Crystal record: Hf2FeN (R-3m)

This crystal was modelled from Hf2GaN (R-3m) by replacing Ga by Fe.

How was it computed?
We optimised the atoms and lattice with plane-wave r2SCAN in VASP, keeping the symmetry. We then ran the hybrid HSE06 (VASP) on the result. For comparison we relaxed it with PBEsol (VASP).

Computing times, on virtual CPUs of a shared Intel Xeon server
Method | k-points | One run
r2SCAN (VASP) | 14×14×14 | 4.4 min on 6 CPUs
PBEsol (VASP) | 14×14×14 | 4 min on 2 CPUs
mBEEF (VASP) | 14×14×14 | 6.4 min on 4 CPUs
TPSS (VASP) | 14×14×14 | 32 min on 6 CPUs
HSE06 (VASP) | 8×8×8 | 2.4 h on 16 CPUs
RPA@PBEsol (VASP) | n/a | 65 min on 16 CPUs
One run is the wall time to compute the 4-atom cell from scratch, at fixed geometry with those k-points, plus any analysis of its bands, orbitals and charges, which differs between methods. The RPA's time for a cell covers about twenty starts of its program, on the primitive cell and several k-meshes, which count as one run.

r2SCAN tends to overstate a metal's moments. The Fermi velocity is from interpolated bands, which at times puts it 10 to 20% too low. The density of states is a broadened average over interpolated bands, and can be 20% or more from the value at the Fermi level itself. Bulk Hf2FeN was computed with parallel spins. At its relaxed geometry under PBEsol, the lower of two antiparallel starts ends within 15 meV per magnetic atom, so the true order is left open. That test may not hold for r2SCAN, which finds much larger moments.

Where are the atoms?
The crystal is trigonal (R-3m). Its primitive cell in JSON:
{"lattice_angstrom": [[1.5705, 2.7202, 0.0], [-1.5705, 2.7202, 0.0], [0.0, -1.8135, 6.764]], "species": ["N", "Fe", "Hf", "Hf"], "fractional": [[0.5, 0.5, 0.5], [0.0, 0.0, 0.0], [0.2328, 0.2328, 0.6984], [0.7672, 0.7672, 0.3016]]}

What is known of its stability?
At 0 K, the machine-learned potential MACE-MPA-0 finds it unstable, with imaginary vibration in a supercell of 16 atoms (down to 34i cm⁻¹). The RPA's numerical error is about 5 meV per atom in a crystal with a clear gap and 15 in one without (40 in a magnetic metal), or at times three times that, so it doesn't resolve smaller differences. Its formation energies count from magnetic elements whose own energies can be 0.1 to 0.2 eV per atom off. In RPA@PBEsol (VASP), at the r2SCAN geometry and so with some strain energy, this crystal's formation energy from the elements is −0.785 eV/atom.

What does the calculation predict?
Property | r2SCAN | HSE06 | PBEsol
Formation energy (eV/atom) | −0.901 | n/a | −0.926
Spin moment per atom (μB) | 0.33 | 0.39 | 0.18
Volume per atom (Å³) | 14.45 | n/a | 13.76
Density of states at E_F (states/eV per atom) | 0.48 | n/a | 0.41
Mean Fermi velocity (10⁵ m/s) | 3.1 | n/a | 3.6

It has no band gap in r2SCAN, and the states at the Fermi level are mainly Hf d and Fe d.